Crystal record: Zr4HfC2N3 (I4/mmm)

Zr4HfC2N3 was derived from Zr4TiC2N3 (I4/mmm; itself made from ZrN by substitution) by replacing Ti by Hf.

The geometry is from r2SCAN (VASP, 520 eV cutoff) under symmetry constraints. Values from PBEsol (VASP) and the machine-learned potential SevenNet-0 follow a separate relaxation.

Computing times, on virtual CPUs of a shared AMD EPYC server
Method | k-points | One run
r2SCAN (VASP) | 9×9×9 | 2.1 min on 6 CPUs
PBEsol (VASP) | 9×9×9 | 2.5 min on 2 CPUs
SevenNet-0 | n/a | under 1 s on 1 CPU
One run is the wall time to compute the 10-atom cell from scratch, at fixed geometry with those k-points, plus any analysis of its bands, orbitals and charges, which differs between methods.

The formation energy's elemental references include diamond-cubic C. The density of states is a broadened average over interpolated bands, and can be 20% or more from the value at the Fermi level itself.

The crystal is tetragonal (I4/mmm). Its primitive cell in extended XYZ format, in Å:
10
Lattice="0 -3.2698 0 -3.2698 0 0 1.6349 -1.6349 -11.5494" pbc="T T T"
C -1.635 -1.635 -9.256
C 0 -3.27 -2.293
N 0 -3.27 -6.92
N -1.635 -1.635 0
N -1.635 -1.635 -4.629
Hf 0 0 0
Zr 0 -3.27 -9.247
Zr -1.635 -1.635 -2.303
Zr 0 -3.27 -4.603
Zr -1.635 -1.635 -6.946

Property | Method and value
Formation energy (eV/atom) | r2SCAN gives −1.674, PBEsol gives −1.600, SevenNet-0 gives −1.436
Volume per atom (Å³) | r2SCAN gives 12.35, PBEsol gives 12.08, SevenNet-0 gives 12.51
Bulk modulus (GPa) | SevenNet-0 gives 242
Density of states at E_F (states/eV per atom) | r2SCAN gives 0.25, PBEsol gives 0.26

It has no band gap in r2SCAN, and the states at the Fermi level are mainly Zr d.

At 0 K, SevenNet-0 finds no imaginary vibration in a supercell of 40 atoms.